Relaxed structures: SrTiO3

In SrTiO3, one Ti atom in 6 was replaced by Ni or Ga. All runs used one cell of 30 atoms, in which the atoms and the lattice relaxed.

Ni substituting for Ti in SrTiO3 (Pm), 1 in 6, relaxed in PBEsol (VASP):
30
Lattice="0.001 3.8668 -5.4714 -5.4714 3.8668 0.001 2.7335 7.731 2.7335" pbc="T T T"
O -1.342 4.145 -4.129
O -4.137 8.02 -4.137
O -1.375 8.005 -4.107
Sr -0.003 6.051 -2.769
Sr 0 2.211 -2.736
Ti -2.735 4.145 -2.735
O -2.736 6.082 -2.736
Ti -2.746 8.016 -2.746
O -2.738 9.968 -2.738
Sr 0.032 9.969 -2.734
Ti -2.736 11.899 -2.736
O -2.736 13.862 -2.736
O -1.371 4.137 -1.371
O -4.107 8.005 -1.375
O -1.369 8.012 -1.369
O 1.37 8.017 -1.362
O -1.366 11.885 -1.366
O -4.129 4.145 -1.342
Ni 0 0.278 0
Sr -2.736 2.211 0
O 0 2.16 0
Ti -0.001 4.121 -0.001
Sr -2.769 6.051 -0.003
O 0 6.055 0
Ti 0.009 8.004 0.009
O -0.001 9.941 -0.001
Sr -2.734 9.969 0.032
O 1.367 4.144 1.367
O -1.362 8.017 1.37
O 1.4 8.003 1.4

Ga substituting for Ti in SrTiO3 (Pm), 1 in 6, relaxed in PBEsol (VASP):
30
Lattice="0.0002 3.8982 -5.5101 -5.5101 3.8982 0.0002 2.7557 7.7974 2.7557" pbc="T T T"
O -1.393 4.179 -4.115
O -4.114 8.081 -4.114
O -1.365 8.091 -4.122
Sr -0.002 2.229 -2.757
Ti -2.758 4.179 -2.758
Sr -0.01 6.118 -2.763
Ti -2.77 8.093 -2.77
Ti -2.759 12.01 -2.759
O -2.748 6.136 -2.748
O -2.745 10.033 -2.745
Sr 0.006 10.037 -2.748
O -2.75 13.903 -2.75
O -4.115 4.179 -1.393
O -1.372 4.18 -1.372
O -4.122 8.091 -1.365
O -1.376 8.078 -1.376
O 1.37 8.064 -1.387
O -1.379 11.975 -1.379
Ga 0 0.281 0
Sr -2.757 2.229 -0.002
O -0.002 2.253 -0.002
Ti -0.001 4.144 -0.001
Sr -2.763 6.118 -0.01
O -0.007 6.123 -0.007
Ti 0.015 8.061 0.015
Sr -2.748 10.037 0.006
O -0.004 10.021 -0.004
O 1.379 4.18 1.379
O -1.387 8.064 1.37
O 1.361 8.075 1.361
